Relaxed structures: LaCl3

Biaxial strain was applied to LaCl3 in the (0001) plane. Positive strain is tensile. The atoms and the rest of the lattice relaxed, so that the only stress is the imposed one.

LaCl3 (P63/m), -0.8% biaxial strain in the (0001) plane, relaxed in PBE (VASP):
{"group": "P6_3/m", "cell": {"a": 7.532, "c": 4.403}, "sites": [["Cl", "6h", 0.0859, 0.3899, 0.75], ["La", "2c", "1/3", "2/3", 0.25]]}

LaCl3 (P63/m), -0.8% biaxial strain in the (0001) plane, relaxed in LDA (Quantum ESPRESSO):
{"group": "P6_3/m", "cell": {"a": 7.257, "c": 4.309}, "sites": [["Cl", "6h", 0.0857, 0.3836, 0.75], ["La", "2c", "1/3", "2/3", 0.25]]}

LaCl3 (P63/m), -1.6% biaxial strain in the (0001) plane, relaxed in PBE (VASP):
{"group": "P6_3/m", "cell": {"a": 7.471, "c": 4.434}, "sites": [["Cl", "6h", 0.0855, 0.3884, 0.75], ["La", "2c", "1/3", "2/3", 0.25]]}

LaCl3 (P63/m), -1.6% biaxial strain in the (0001) plane, relaxed in LDA (Quantum ESPRESSO):
{"group": "P6_3/m", "cell": {"a": 7.198, "c": 4.339}, "sites": [["Cl", "6h", 0.086, 0.3822, 0.75], ["La", "2c", "1/3", "2/3", 0.25]]}

LaCl3 (P63/m), -2.4% biaxial strain in the (0001) plane, relaxed in PBE (VASP):
{"group": "P6_3/m", "cell": {"a": 7.41, "c": 4.467}, "sites": [["Cl", "6h", 0.0852, 0.3869, 0.75], ["La", "2c", "1/3", "2/3", 0.25]]}

LaCl3 (P63/m), -2.4% biaxial strain in the (0001) plane, relaxed in LDA (Quantum ESPRESSO):
{"group": "P6_3/m", "cell": {"a": 7.139, "c": 4.369}, "sites": [["Cl", "6h", 0.0865, 0.3807, 0.75], ["La", "2c", "1/3", "2/3", 0.25]]}

LaCl3 (P63/m), -2.4% biaxial strain in the (0001) plane, other dimensions held, relaxed in PBE (VASP):
{"group": "P6_3/m", "cell": {"a": 7.41, "c": 4.372}, "sites": [["Cl", "6h", 0.0856, 0.3847, 0.75], ["La", "2c", "1/3", "2/3", 0.25]]}

LaCl3 (P63/m), -2.4% biaxial strain in the (0001) plane, other dimensions held, relaxed in LDA (Quantum ESPRESSO):
{"group": "P6_3/m", "cell": {"a": 7.139, "c": 4.279}, "sites": [["Cl", "6h", 0.0861, 0.3783, 0.75], ["La", "2c", "1/3", "2/3", 0.25]]}
